EuAuIn4Ga (Pnma)

The starting structure is that of LaAu2In4 (Pnma), with La replaced by Eu, and the Au on one of its sites replaced by Ga.

Method
VASP relaxed the atoms and the lattice in PBE+U, with PBE PAW potentials (Ga_d, In_d, Eu, Au), a 520 eV cutoff, Gaussian smearing of 0.1 eV, U = 6 eV on Eu f and 2×6×4 k-points along the computed cell's own vectors. The spins are collinear and spin–orbit coupling is left out, so no moment has an orbital part. An atom's moment is the part within a sphere round it, so the atoms' moments needn't add up to the cell's. In a test, a search of spin orders like the one below ended with antiparallel spins for three in four known antiferromagnets, and with parallel ones for seven in eight ferromagnets.

Computing times, on virtual CPUs of a shared Intel Xeon server
Method | k-points | Work | Runs | Total CPU time
PBE+U (VASP) | 2×6×4 | 1 cell of 28 atoms, relaxed | 6 | 82 h
A total includes any relaxation, mostly from another method's geometry, and further runs for band edges, spin states, other properties or references, whose cells and meshes can differ.

The PBE+U formation energy is against the pure elements, each relaxed by the same method, and has no fitted corrections. In a test on known compounds, such values lay typically 0.05 eV per atom from measured enthalpies, and over 0.18 in one case of ten. It doesn't show whether the crystal is stable against other compounds.

Results
Property | Method and value
Net spin moment of the 28-atom cell | PBE+U gives 28.53 μB
Formation energy | PBE+U gives −0.300 eV/atom
Volume | PBE+U gives 25.29 Å³ per atom

In PBE+U the state given has parallel spins, and no gap or one of under 0.1 eV. Its spins started with sizes of 7 μB on Eu. The crystal was first relaxed from a start with parallel spins, and two other patterns of signs were then tried at that geometry. The first state is the one given. The nearest other had antiparallel spins that cancel, and lay within 1 meV per atom of Eu of it, above or below. So small a difference leaves the true order open. The relaxation kept the symmetry of the atoms and their starting spins. Any distortions of under 0.02 Å were then averaged out.

Structure
The crystal is orthorhombic, Pnma (No. 62), with a = 18.769 Å, b = 4.943 Å, c = 7.633 Å. These and the sites are of the conventional cell, and the computed one has 28 atoms.

Element | Site | Position | Spin moment in PBE+U (μB)
Ga | 4c | 0.2154, 3/4, 0.0512 | 0.00
In | 4c | 0.1928, 1/4, 0.2442 | 0.00
In | 4c | 0.1778, 1/4, 0.8349 | 0.00
In | 4c | 0.0364, 1/4, 0.3527 | 0.00
In | 4c | 0.4366, 1/4, 0.4803 | 0.00
Eu | 4c | 0.3600, 1/4, 0.0226 | 6.75
Au | 4c | 0.0330, 1/4, 0.7323 | −0.01